Crystal record: BaCaTi2O6 (Pm)

The starting structure is that of BaTiO3 (R3m), with 1/2 of the Ba replaced by Ca in one ordered arrangement.

Method
VASP relaxed the cell in LDA, with PBE PAW potentials (O, Ca_sv, Ti_sv, Ba_sv), a 520 eV cutoff, Gaussian smearing of 0.02 eV. That geometry also served for r2SCAN (VASP).

Computing times, on virtual CPUs of a shared server
Method | k-points | One run
LDA (VASP) | 6×4×4 | 2.6 min on 1 CPU
r2SCAN (VASP) | 6×4×4 | 3.8 min on 2 CPUs
One run is the wall time to compute the 10-atom cell from scratch, at fixed geometry with those k-points, plus any analysis of its bands, orbitals and charges, which differs between methods.

A machine-learned potential finds that this structure, once disturbed, distorts and gains at least 21 meV per atom.

Properties
Band gap (eV): LDA gives 2.00, r2SCAN gives 2.50
Formation energy (eV/atom): LDA gives −3.518
Volume per atom (Å³): LDA gives 11.81
Harmonic-mean electron mass (m_e): LDA gives 0.627
Harmonic-mean hole mass (m_e): LDA gives 1.18

In LDA the gap is indirect; the valence edge is mainly O p; the conduction edge is mainly Ti d.

Stability
LDA in the program GPAW and the machine-learned potential SevenNet-l3i5 relax the crystal into a higher symmetry, or very nearly so.

Structure
data_BaCaTi2O6
_symmetry_space_group_name_H-M 'Pm'
_symmetry_Int_Tables_number 6
_cell_length_a 3.863
_cell_length_b 5.51
_cell_length_c 5.546
_cell_angle_alpha 90
_cell_angle_beta 90.3
_cell_angle_gamma 90
loop_
_atom_site_label
_atom_site_fract_x
_atom_site_fract_y
_atom_site_fract_z
O1 0.009 0 0.4889
O2 0.5108 0.2572 0.7275
O3 0.0094 0.5 0.9691
O4 0.5128 0.2547 0.24
Ca1 0.9821 0.5 0.5367
Ti1 0.5002 0 0.5038
Ti2 0.5032 0.5 0.0112
Ba1 0.0067 0 0.9975

Ti has 6 O at 1.85 to 2.07 Å.